Relaxed structures: Cd3SnSe4

Films of Cd3SnSe4 with (100) faces were cut to different thicknesses. Each has the bulk's composition, and bare surfaces. The in-plane lattice was held at the bulk's, and all atoms relaxed.

The (100) surface of Cd3SnSe4 (I-42m), 6.2 Å film, relaxed in HSE06:
16
Lattice="12.5488 0 0 0 6.3084 0 0 0 19.0461" pbc="T T F"
Se 8.64 2.521 6.138
Se 3.909 3.787 6.138
Cd 6.274 3.154 6.367
Sn 0 3.154 7.989
Cd 8.908 1.266 8.277
Cd 3.641 5.043 8.277
Se 4.673 0.996 9.233
Se 7.876 5.312 9.233
Se 10.947 2.158 9.813
Se 1.602 4.151 9.813
Cd 2.633 1.889 10.769
Cd 9.915 4.42 10.769
Sn 6.274 0 11.057
Cd 0 0 12.679
Se 2.366 0.633 12.908
Se 10.183 5.675 12.908

The (100) surface of Cd3SnSe4 (I-42m), 6.2 Å film, relaxed in PBEsol:
16
Lattice="12.4183 0 0 0 6.2424 0 0 0 19.0461" pbc="T T F"
Se 8.585 2.561 6.503
Se 3.833 3.681 6.503
Cd 6.209 3.121 6.9
Sn 0 3.121 7.984
Cd 8.859 1.046 8.458
Cd 3.559 5.196 8.458
Se 4.76 1.177 9.173
Se 7.658 5.066 9.173
Se 10.97 1.945 9.873
Se 1.449 4.298 9.873
Cd 2.65 2.075 10.588
Cd 9.768 4.168 10.588
Sn 6.209 0 11.062
Cd 0 0 12.146
Se 2.376 0.56 12.544
Se 10.042 5.683 12.544

The (100) surface of Cd3SnSe4 (I-42m), 6.2 Å film, relaxed in r2SCAN:
16
Lattice="12.513 0 0 0 6.2994 0 0 0 19.0461" pbc="T T F"
Se 8.618 2.512 6.323
Se 3.895 3.787 6.323
Cd 6.257 3.15 6.666
Sn 0 3.15 7.977
Cd 8.896 1.107 8.366
Cd 3.617 5.192 8.366
Se 4.75 1.137 9.22
Se 7.763 5.163 9.22
Se 11.006 2.013 9.827
Se 1.507 4.286 9.827
Cd 2.64 2.042 10.68
Cd 9.873 4.257 10.68
Sn 6.257 0 11.07
Cd 0 0 12.38
Se 2.362 0.638 12.723
Se 10.151 5.662 12.723

The (100) surface of Cd3SnSe4 (I-42m), 9.4 Å film, relaxed in HSE06:
24
Lattice="12.5488 0 0 0 6.3084 0 0 0 22.1676" pbc="T T F"
Se 8.332 2.002 6.39
Se 4.217 4.306 6.39
Cd 6.274 3.154 7.349
Sn 0 3.154 7.923
Cd 8.726 0.326 8.138
Cd 3.823 5.983 8.138
Se 11.1 1.581 9.508
Se 4.578 1.716 9.47
Se 7.97 4.592 9.47
Se 1.448 4.727 9.508
Cd 0 0 11.084
Sn 6.274 0 11.084
Cd 2.996 3.154 11.084
Cd 9.553 3.154 11.084
Se 1.448 1.581 12.66
Se 7.97 1.716 12.698
Se 4.578 4.592 12.698
Se 11.1 4.727 12.66
Cd 3.823 0.326 14.029
Cd 8.726 5.983 14.029
Sn 0 3.154 14.245
Cd 6.274 3.154 14.819
Se 4.217 2.002 15.778
Se 8.332 4.306 15.778

The (100) surface of Cd3SnSe4 (I-42m), 9.4 Å film, relaxed in PBEsol:
24
Lattice="12.4183 0 0 0 6.2424 0 0 0 22.1676" pbc="T T F"
Se 8.333 2.1 6.556
Se 4.085 4.142 6.556
Cd 6.209 3.121 7.499
Sn 0 3.121 7.884
Cd 8.71 0.384 8.275
Cd 3.709 5.859 8.275
Se 10.974 1.563 9.535
Se 4.572 1.689 9.492
Se 7.846 4.553 9.492
Se 1.444 4.679 9.535
Cd 0 0 11.084
Sn 6.209 0 11.084
Cd 2.969 3.121 11.084
Cd 9.45 3.121 11.084
Se 1.444 1.563 12.633
Se 10.974 4.679 12.633
Se 7.846 1.689 12.676
Se 4.572 4.553 12.676
Cd 3.709 0.384 13.892
Cd 8.71 5.859 13.892
Sn 0 3.121 14.283
Cd 6.209 3.121 14.668
Se 4.085 2.1 15.612
Se 8.333 4.142 15.612

The (100) surface of Cd3SnSe4 (I-42m), 9.4 Å film, relaxed in r2SCAN:
24
Lattice="12.513 0 0 0 6.2994 0 0 0 22.1676" pbc="T T F"
Se 8.292 1.994 6.415
Se 4.221 4.306 6.415
Cd 6.257 3.15 7.427
Sn 0 3.15 7.903
Cd 8.703 0.337 8.177
Cd 3.81 5.963 8.177
Se 11.073 1.573 9.499
Se 4.558 1.729 9.479
Se 7.955 4.57 9.479
Se 1.44 4.726 9.499
Cd 0 0 11.084
Sn 6.257 0 11.084
Cd 2.965 3.15 11.084
Cd 9.548 3.15 11.084
Se 1.44 1.573 12.668
Se 7.955 1.729 12.688
Se 4.558 4.57 12.688
Se 11.073 4.726 12.668
Cd 3.81 0.337 13.991
Cd 8.703 5.963 13.991
Sn 0 3.15 14.264
Cd 6.257 3.15 14.741
Se 4.221 1.994 15.753
Se 8.292 4.306 15.753

The (100) surface of Cd3SnSe4 (I-42m), 12.5 Å film, relaxed in HSE06:
32
Lattice="12.5488 0 0 0 6.3084 0 0 0 25.2891" pbc="T T F"
Se 8.656 2.536 6.635
Se 3.892 3.773 6.635
Cd 6.274 3.154 6.999
Sn 0 3.154 8.064
Cd 8.842 0.91 8.518
Cd 3.707 5.398 8.518
Se 4.774 1.201 9.515
Se 7.775 5.108 9.515
Se 11.122 1.854 9.866
Se 1.427 4.454 9.866
Cd 3.052 2.414 11.091
Cd 9.497 3.895 11.091
Cd 0 0 11.32
Sn 6.274 0 11.481
Se 8.067 2.118 12.39
Se 4.482 4.19 12.39
Se 1.793 1.036 12.899
Se 10.756 5.273 12.899
Sn 0 3.154 13.808
Cd 6.274 3.154 13.969
Cd 9.326 0.741 14.198
Cd 3.223 5.568 14.198
Se 4.848 1.3 15.423
Se 7.701 5.008 15.423
Se 11.048 1.954 15.774
Se 1.5 4.355 15.774
Cd 2.567 2.244 16.771
Cd 9.981 4.065 16.771
Sn 6.274 0 17.225
Cd 0 0 18.29
Se 2.382 0.618 18.654
Se 10.167 5.69 18.654

The (100) surface of Cd3SnSe4 (I-42m), 12.5 Å film, relaxed in PBEsol:
32
Lattice="12.4183 0 0 0 6.2424 0 0 0 25.2891" pbc="T T F"
Se 8.601 2.599 6.937
Se 3.817 3.644 6.937
Cd 6.209 3.121 7.433
Sn 0 3.121 8.132
Cd 8.741 0.9 8.748
Cd 3.677 5.342 8.748
Se 4.782 1.224 9.619
Se 7.637 5.019 9.619
Se 11.04 1.81 9.984
Se 1.378 4.432 9.984
Cd 2.938 2.381 11.066
Cd 9.481 3.861 11.066
Cd 0 0 11.454
Sn 6.209 0 11.636
Se 8.031 2.084 12.319
Se 4.387 4.158 12.319
Se 1.822 1.037 12.97
Se 10.596 5.205 12.97
Sn 0 3.121 13.653
Cd 6.209 3.121 13.836
Cd 9.147 0.74 14.223
Cd 3.271 5.503 14.223
Se 4.831 1.311 15.305
Se 7.588 4.932 15.305
Se 10.991 1.898 15.67
Se 1.427 4.345 15.67
Cd 2.532 2.221 16.541
Cd 9.886 4.021 16.541
Sn 6.209 0 17.157
Cd 0 0 17.856
Se 2.392 0.522 18.352
Se 10.027 5.72 18.352

The (100) surface of Cd3SnSe4 (I-42m), 12.5 Å film, relaxed in r2SCAN:
32
Lattice="12.513 0 0 0 6.2994 0 0 0 25.2891" pbc="T T F"
Se 8.637 2.55 6.753
Se 3.876 3.75 6.753
Cd 6.257 3.15 7.218
Sn 0 3.15 8.069
Cd 8.795 0.888 8.605
Cd 3.718 5.411 8.605
Se 4.802 1.229 9.567
Se 7.711 5.07 9.567
Se 11.113 1.827 9.89
Se 1.4 4.472 9.89
Cd 2.99 2.43 11.058
Cd 9.523 3.869 11.058
Cd 0 0 11.378
Sn 6.257 0 11.563
Se 8.076 2.111 12.367
Se 4.437 4.188 12.367
Se 1.82 1.038 12.922
Se 10.693 5.261 12.922
Sn 0 3.15 13.726
Cd 6.257 3.15 13.911
Cd 9.247 0.72 14.231
Cd 3.266 5.58 14.231
Se 4.857 1.323 15.399
Se 7.656 4.977 15.399
Se 11.059 1.92 15.722
Se 1.454 4.379 15.722
Cd 2.538 2.262 16.684
Cd 9.975 4.038 16.684
Sn 6.257 0 17.22
Cd 0 0 18.071
Se 2.38 0.6 18.536
Se 10.133 5.7 18.536

The (100) surface of Cd3SnSe4 (I-42m), 15.6 Å film, relaxed in HSE06:
40
Lattice="12.5488 0 0 0 6.3084 0 0 0 28.4106" pbc="T T F"
Se 8.534 2.261 6.468
Se 4.015 4.047 6.468
Cd 6.274 3.154 7.108
Sn 0 3.154 7.924
Cd 8.752 0.579 8.272
Cd 3.796 5.729 8.272
Se 4.804 1.471 9.447
Se 7.745 4.837 9.447
Se 11.071 1.717 9.605
Se 1.477 4.591 9.605
Cd 3.151 2.866 11.021
Cd 9.398 3.443 11.021
Cd 0 0 11.076
Sn 6.274 0 11.339
Se 1.618 1.399 12.574
Se 10.931 4.91 12.574
Se 8.088 1.845 12.711
Se 4.46 4.463 12.711
Cd 3.198 0 14.205
Cd 9.351 0 14.205
Sn 0 3.154 14.205
Cd 6.274 3.154 14.205
Se 4.46 1.845 15.7
Se 8.088 4.463 15.7
Se 10.931 1.399 15.837
Se 1.618 4.91 15.837
Sn 6.274 0 17.071
Cd 0 0 17.334
Cd 9.398 2.866 17.389
Cd 3.151 3.443 17.389
Se 1.477 1.717 18.805
Se 11.071 4.591 18.805
Se 7.745 1.471 18.963
Se 4.804 4.837 18.963
Cd 3.796 0.579 20.139
Cd 8.752 5.729 20.139
Sn 0 3.154 20.486
Cd 6.274 3.154 21.302
Se 4.015 2.261 21.943
Se 8.534 4.047 21.943

The (100) surface of Cd3SnSe4 (I-42m), 15.6 Å film, relaxed in PBEsol:
40
Lattice="12.4183 0 0 0 6.2424 0 0 0 28.4106" pbc="T T F"
Se 8.501 2.348 6.704
Se 3.917 3.895 6.704
Cd 6.209 3.121 7.401
Sn 0 3.121 7.972
Cd 8.684 0.596 8.441
Cd 3.734 5.647 8.441
Se 4.808 1.458 9.525
Se 7.61 4.785 9.525
Se 10.966 1.677 9.697
Se 1.452 4.566 9.697
Cd 3.1 2.838 11.01
Cd 9.318 3.404 11.01
Cd 0 0 11.172
Sn 6.209 0 11.457
Se 1.63 1.398 12.615
Se 10.789 4.844 12.615
Se 8.009 1.847 12.717
Se 4.41 4.395 12.717
Cd 3.206 0 14.205
Cd 9.213 0 14.205
Sn 0 3.121 14.205
Cd 6.209 3.121 14.205
Se 4.41 1.847 15.693
Se 8.009 4.395 15.693
Se 10.789 1.398 15.795
Se 1.63 4.844 15.795
Sn 6.209 0 16.954
Cd 0 0 17.239
Cd 9.318 2.838 17.4
Cd 3.1 3.404 17.4
Se 1.452 1.677 18.713
Se 10.966 4.566 18.713
Se 7.61 1.458 18.886
Se 4.808 4.785 18.886
Cd 3.734 0.596 19.969
Cd 8.684 5.647 19.969
Sn 0 3.121 20.438
Cd 6.209 3.121 21.01
Se 3.917 2.348 21.706
Se 8.501 3.895 21.706

The (100) surface of Cd3SnSe4 (I-42m), 15.6 Å film, relaxed in r2SCAN:
40
Lattice="12.513 0 0 0 6.2994 0 0 0 28.4106" pbc="T T F"
Se 8.524 2.297 6.568
Se 3.989 4.002 6.568
Cd 6.257 3.15 7.264
Sn 0 3.15 7.928
Cd 8.711 0.59 8.354
Cd 3.802 5.709 8.354
Se 4.84 1.463 9.505
Se 7.673 4.837 9.505
Se 11.049 1.708 9.631
Se 1.464 4.591 9.631
Cd 3.123 2.857 11.003
Cd 9.39 3.443 11.003
Cd 0 0 11.107
Sn 6.257 0 11.44
Se 1.622 1.396 12.589
Se 10.891 4.904 12.589
Se 8.089 1.869 12.711
Se 4.424 4.43 12.711
Cd 3.214 0 14.205
Cd 9.299 0 14.205
Sn 0 3.15 14.205
Cd 6.257 3.15 14.205
Se 4.424 1.869 15.7
Se 8.089 4.43 15.7
Se 10.891 1.396 15.822
Se 1.622 4.904 15.822
Sn 6.257 0 16.971
Cd 0 0 17.304
Cd 9.39 2.857 17.407
Cd 3.123 3.443 17.407
Se 1.464 1.708 18.78
Se 11.049 4.591 18.78
Se 7.673 1.463 18.906
Se 4.84 4.837 18.906
Cd 3.802 0.59 20.056
Cd 8.711 5.709 20.056
Sn 0 3.15 20.483
Cd 6.257 3.15 21.146
Se 3.989 2.297 21.843
Se 8.524 4.002 21.843
